SrNb2Se6 (P-31m)

SrNb2Se6 was derived from SrNb2O6 (P-31m) by replacing O by Se.

We optimised the atoms and lattice with plane-wave HSE06 in VASP, keeping the symmetry. We then ran MN12-L (VASP) on the result. For comparison we relaxed it with r2SCAN (VASP) and the machine-learned potential SevenNet-l3i5+D3(BJ).

Computing times, on virtual CPUs of a shared AMD EPYC server
Method | k-points | One run
HSE06 (VASP) | 2×2×2 | not given
r2SCAN (VASP) | 5×5×4 | not given
MN12-L (VASP) | 5×5×4 | not given
rSCAN (GPAW) | 5×5×4 | 12 min on 8 CPUs
M06-SX (VASP) | 3×3×2 | not given
HSE06+BSE (VASP) | 5×5×4 | not given
SevenNet-l3i5+D3(BJ) | n/a | under 1 s on 1 CPU
PBEsol+DMFT (w2dynamics) | 6×6×6 | not given
One run is the wall time to compute the 9-atom cell from scratch, at fixed geometry with those k-points, plus any analysis of its bands, orbitals and charges, which differs between methods. Semilocal runs correct the energies, forces and stresses of HSE06 (VASP) for a coarse k-mesh, and a single run's time leaves them out. The time of a method with +BSE in its name includes its semilocal bands and screening, but not the run whose gap it borrows. DMFT's k-points and times are for primitive cells, which can have fewer atoms, and one run covers its bands and all the iterations of its loop.

A machine-learned potential finds that this structure, once disturbed, distorts and gains at least 18 meV per atom. Optical values are for the mean permittivity over polarisations, from direct transitions, broadened by 0.1 eV or more, and lack excitons, local fields and phonons. They have a k-mesh of their own (8×8×6), which can leave them a few per cent off. For HSE06 they come from its own bands, often on a coarser mesh. The onset of absorption is not the band gap. In tests on known crystals, it was typically 23% too low in PBEsol and 8% too low in r2SCAN, but 9% too high with the hybrid HSE06. MN12-L is a nonseparable meta-GGA of the Minnesota family, fitted to molecules and solids. MN12-L typically makes a semiconductor's gap 0.8 eV too narrow. The HSE06 k-mesh is coarse, which can put its gap about 0.1 eV off.

Trigonal, P-31m (No. 162), with a = 6.655 Å, c = 6.654 Å
Se 6k (0, 0.3868, 0.272)
Sr 1a (0, 0, 0)
Nb 2d (1/3, 2/3, 1/2)

Sr has 6 Se at 3.15 Å; Nb has 6 Se at 2.56 Å.

Band gap (eV): HSE06 gives 1.22, r2SCAN gives 0.78, MN12-L gives 0.95
Formation energy (eV/atom): HSE06 gives −1.025, r2SCAN gives −1.081, SevenNet-l3i5+D3(BJ) gives −0.911
Volume per atom (Å³): HSE06 gives 28.36, r2SCAN gives 28.51, SevenNet-l3i5+D3(BJ) gives 26.49
Onset of strong absorption (10 per μm), in eV: HSE06 gives 1.45, r2SCAN gives 1.00, MN12-L gives 1.16
Reflectance at 589 nm (%): HSE06 gives 35.0, r2SCAN gives 40.7, MN12-L gives 37.1
Refractive index at 589 nm: HSE06 gives 3.09, r2SCAN gives 3.08, MN12-L gives 3.22

In HSE06 the gap is indirect. PBEsol in the program VASP disagrees on the band gap, giving 0.29 eV. Local-orbital vdW-DF-cx in the program SIESTA disagrees on the band gap, giving 0.36 eV. Dynamical mean-field theory (PBEsol+DMFT in w2dynamics; U = 3 eV and J = 0.48 eV on Nb d; a static U of 3 eV on Se p) describes the paramagnet at 600 K. Such results depend on U and J, and a gap is typically 0.6 eV off. The paramagnet is an insulator, whose states are 9% Nb d just below the gap and 75% just above. It has a gap of about 0.7 eV and no large unscreened d moment.

At 0 K, PBEsol in the program VASP finds it unstable, with imaginary vibration at the zone centre (down to 110i cm⁻¹).